Relaxed structures: MoB2

The amount of Lu in MoB2 was varied, by putting it in place of one Mo atom in cells of 54, 24 and 12 atoms. In each cell the atoms and the lattice relaxed.

Lu substituting for Mo in MoB2 (P6/mmm), 5.56% Lu, relaxed in r2SCAN (our DFT code):
{"group": "R-3m", "cell": {"a": 9.092, "c": 19.972}, "sites": [["B", "18h", 0.1082, 0.5541, 0.5823], ["B", "18h", 0.1088, 0.5544, 0.7506], ["B", "18h", 0.1099, 0.5549, 0.0841], ["B", "18h", 0.1101, 0.2202, 0.7502], ["B", "18h", 0.1104, 0.2207, 0.2501], ["B", "18h", 0.1109, 0.2219, 0.583], ["Lu", "3a", 0, 0, 0], ["Mo", "3b", 0, 0, 0.5], ["Mo", "6c", 0, 0, 0.1664], ["Mo", "6c", 0, 0, 0.339], ["Mo", "18f", 0, 0.3367, 0], ["Mo", "18g", 0, 0.3302, 0.5]]}

Lu substituting for Mo in MoB2 (P6/mmm), 5.56% Lu, relaxed in PBEsol (our DFT code):
{"group": "R-3m", "cell": {"a": 9.089, "c": 19.704}, "sites": [["B", "18h", 0.1086, 0.5543, 0.5824], ["B", "18h", 0.1088, 0.5544, 0.7505], ["B", "18h", 0.1104, 0.2209, 0.7504], ["B", "18h", 0.1106, 0.2213, 0.5833], ["B", "18h", 0.1108, 0.5554, 0.0837], ["B", "18h", 0.1108, 0.2217, 0.2499], ["Lu", "3a", 0, 0, 0], ["Mo", "3b", 0, 0, 0.5], ["Mo", "6c", 0, 0, 0.1669], ["Mo", "6c", 0, 0, 0.3354], ["Mo", "18f", 0, 0.3361, 0], ["Mo", "18g", 0, 0.331, 0.5]]}

Lu substituting for Mo in MoB2 (P6/mmm), 5.56% Lu, relaxed in r2SCAN+SOC (our DFT code):
{"group": "R-3m", "cell": {"a": 9.091, "c": 19.97}, "sites": [["B", "18h", 0.1083, 0.5541, 0.5823], ["B", "18h", 0.1088, 0.5544, 0.7505], ["B", "18h", 0.1099, 0.555, 0.0841], ["B", "18h", 0.1101, 0.2203, 0.7502], ["B", "18h", 0.1104, 0.2207, 0.2501], ["B", "18h", 0.1109, 0.2219, 0.583], ["Lu", "3a", 0, 0, 0], ["Mo", "3b", 0, 0, 0.5], ["Mo", "6c", 0, 0, 0.1665], ["Mo", "6c", 0, 0, 0.339], ["Mo", "18f", 0, 0.3366, 0], ["Mo", "18g", 0, 0.3301, 0.5]]}

Lu substituting for Mo in MoB2 (P6/mmm), 5.56% Lu, relaxed in HSE06 (our DFT code):
{"group": "R-3m", "cell": {"a": 9.07, "c": 19.797}, "sites": [["B", "18h", 0.1079, 0.554, 0.5821], ["B", "18h", 0.1086, 0.5543, 0.7506], ["B", "18h", 0.1095, 0.5548, 0.0843], ["B", "18h", 0.1098, 0.2197, 0.7502], ["B", "18h", 0.1101, 0.2203, 0.2502], ["B", "18h", 0.1109, 0.2219, 0.583], ["Lu", "3a", 0, 0, 0], ["Mo", "3b", 0, 0, 0.5], ["Mo", "6c", 0, 0, 0.1663], ["Mo", "6c", 0, 0, 0.3407], ["Mo", "18f", 0, 0.3366, 0], ["Mo", "18g", 0, 0.3294, 0.5]]}

Lu substituting for Mo in MoB2 (P6/mmm), 12.5% Lu, relaxed in r2SCAN (our DFT code):
{"group": "P6/mmm", "cell": {"a": 6.078, "c": 6.7}, "sites": [["B", "4h", "1/3", "2/3", 0.2521], ["B", "12o", 0.1682, 0.3364, 0.2537], ["Lu", "1a", 0, 0, 0], ["Mo", "1b", 0, 0, 0.5], ["Mo", "3f", 0, 0.5, 0], ["Mo", "3g", 0, 0.5, 0.5]]}

Lu substituting for Mo in MoB2 (P6/mmm), 12.5% Lu, relaxed in PBEsol (our DFT code):
{"group": "P6/mmm", "cell": {"a": 6.081, "c": 6.596}, "sites": [["B", "4h", "1/3", "2/3", 0.2521], ["B", "12o", 0.1681, 0.3363, 0.2534], ["Lu", "1a", 0, 0, 0], ["Mo", "1b", 0, 0, 0.5], ["Mo", "3f", 0, 0.5, 0], ["Mo", "3g", 0, 0.5, 0.5]]}

Lu substituting for Mo in MoB2 (P6/mmm), 12.5% Lu, relaxed in r2SCAN+SOC (our DFT code):
{"group": "P6/mmm", "cell": {"a": 6.078, "c": 6.698}, "sites": [["B", "4h", "1/3", "2/3", 0.2521], ["B", "12o", 0.1682, 0.3364, 0.2537], ["Lu", "1a", 0, 0, 0], ["Mo", "1b", 0, 0, 0.5], ["Mo", "3f", 0, 0.5, 0], ["Mo", "3g", 0, 0.5, 0.5]]}

Lu substituting for Mo in MoB2 (P6/mmm), 12.5% Lu, relaxed in HSE06 (our DFT code):
{"group": "P6/mmm", "cell": {"a": 6.056, "c": 6.664}, "sites": [["B", "4h", "1/3", "2/3", 0.2518], ["B", "12o", 0.1683, 0.3367, 0.2544], ["Lu", "1a", 0, 0, 0], ["Mo", "1b", 0, 0, 0.5], ["Mo", "3f", 0, 0.5, 0], ["Mo", "3g", 0, 0.5, 0.5]]}

Lu substituting for Mo in MoB2 (P6/mmm), 25% Lu, relaxed in r2SCAN (our DFT code):
{"group": "Fmmm", "cell": {"a": 6.129, "b": 6.736, "c": 10.62}, "sites": [["B", "16j", 0.25, 0.25, 0.0856], ["B", "16m", 0, 0.2488, 0.3321], ["Lu", "4a", 0, 0, 0], ["Mo", "4b", 0, 0, 0.5], ["Mo", "8d", 0.25, 0, 0.25]]}

Lu substituting for Mo in MoB2 (P6/mmm), 25% Lu, relaxed in PBEsol (our DFT code):
{"group": "Fmmm", "cell": {"a": 6.13, "b": 6.627, "c": 10.616}, "sites": [["B", "16j", 0.25, 0.25, 0.0854], ["B", "16m", 0, 0.2491, 0.3321], ["Lu", "4a", 0, 0, 0], ["Mo", "4b", 0, 0, 0.5], ["Mo", "8d", 0.25, 0, 0.25]]}

Lu substituting for Mo in MoB2 (P6/mmm), 25% Lu, relaxed in LDA (GPAW):
{"group": "Fmmm", "cell": {"a": 6.081, "b": 6.59, "c": 10.533}, "sites": [["B", "16j", 0.25, 0.25, 0.0854], ["B", "16m", 0, 0.249, 0.332], ["Lu", "4a", 0, 0, 0], ["Mo", "4b", 0, 0, 0.5], ["Mo", "8d", 0.25, 0, 0.25]]}

Lu substituting for Mo in MoB2 (P6/mmm), 25% Lu, relaxed in r2SCAN+SOC (our DFT code):
{"group": "Fmmm", "cell": {"a": 6.128, "b": 6.733, "c": 10.618}, "sites": [["B", "16j", 0.25, 0.25, 0.0856], ["B", "16m", 0, 0.2489, 0.3321], ["Lu", "4a", 0, 0, 0], ["Mo", "4b", 0, 0, 0.5], ["Mo", "8d", 0.25, 0, 0.25]]}

Lu substituting for Mo in MoB2 (P6/mmm), 25% Lu, relaxed in HSE06 (our DFT code):
{"group": "Fmmm", "cell": {"a": 6.112, "b": 6.708, "c": 10.592}, "sites": [["B", "16j", 0.25, 0.25, 0.0861], ["B", "16m", 0, 0.2485, 0.332], ["Lu", "4a", 0, 0, 0], ["Mo", "4b", 0, 0, 0.5], ["Mo", "8d", 0.25, 0, 0.25]]}

Lu substituting for Mo in MoB2 (P6/mmm), 25% Lu, relaxed in optB88-vdW (CP2K):
{"group": "Fmmm", "cell": {"a": 6.125, "b": 6.844, "c": 10.622}, "sites": [["B", "16j", 0.25, 0.25, 0.0858], ["B", "16m", 0, 0.2493, 0.3319], ["Lu", "4a", 0, 0, 0], ["Mo", "4b", 0, 0, 0.5], ["Mo", "8d", 0.25, 0, 0.25]]}
